Relaxed structures: SnCO4

Biaxial strain was applied to SnCO4 in the (001) plane. Positive strain is tensile. Indices refer to the conventional cell of the ordered crystal (I-4). The atoms and the rest of the lattice relaxed, so that the only stress is the imposed one.

SnCO4 (I-4), -2.4% biaxial strain in the (001) plane, relaxed in PBE (VASP):
{"group": "I-4", "cell": {"a": 4.726, "c": 6.969}, "sites": [["C", "2c", 0, 0.5, 0.25], ["O", "8g", 0.176, 0.3235, 0.1405], ["Sn", "2a", 0, 0, 0]]}

SnCO4 (I-4), -1.2% biaxial strain in the (001) plane, relaxed in PBE (VASP):
{"group": "I-4", "cell": {"a": 4.784, "c": 6.849}, "sites": [["C", "2c", 0, 0.5, 0.25], ["O", "8g", 0.1729, 0.3241, 0.1389], ["Sn", "2a", 0, 0, 0]]}

SnCO4 (I-4), +1.2% biaxial strain in the (001) plane, relaxed in PBE (VASP):
{"group": "I-4", "cell": {"a": 4.9, "c": 6.599}, "sites": [["C", "2c", 0, 0.5, 0.25], ["O", "8g", 0.1668, 0.3252, 0.1354], ["Sn", "2a", 0, 0, 0]]}

SnCO4 (I-4), +2.4% biaxial strain in the (001) plane, relaxed in PBE (VASP):
{"group": "I-4", "cell": {"a": 4.958, "c": 6.472}, "sites": [["C", "2c", 0, 0.5, 0.25], ["O", "8g", 0.1637, 0.3257, 0.1334], ["Sn", "2a", 0, 0, 0]]}

SnCO4 (I-4), +2.4% biaxial strain in the (001) plane, other dimensions held, relaxed in PBE (VASP):
{"group": "I-4", "cell": {"a": 4.958, "c": 6.725}, "sites": [["C", "2c", 0, 0.5, 0.25], ["O", "8g", 0.159, 0.322, 0.1369], ["Sn", "2a", 0, 0, 0]]}
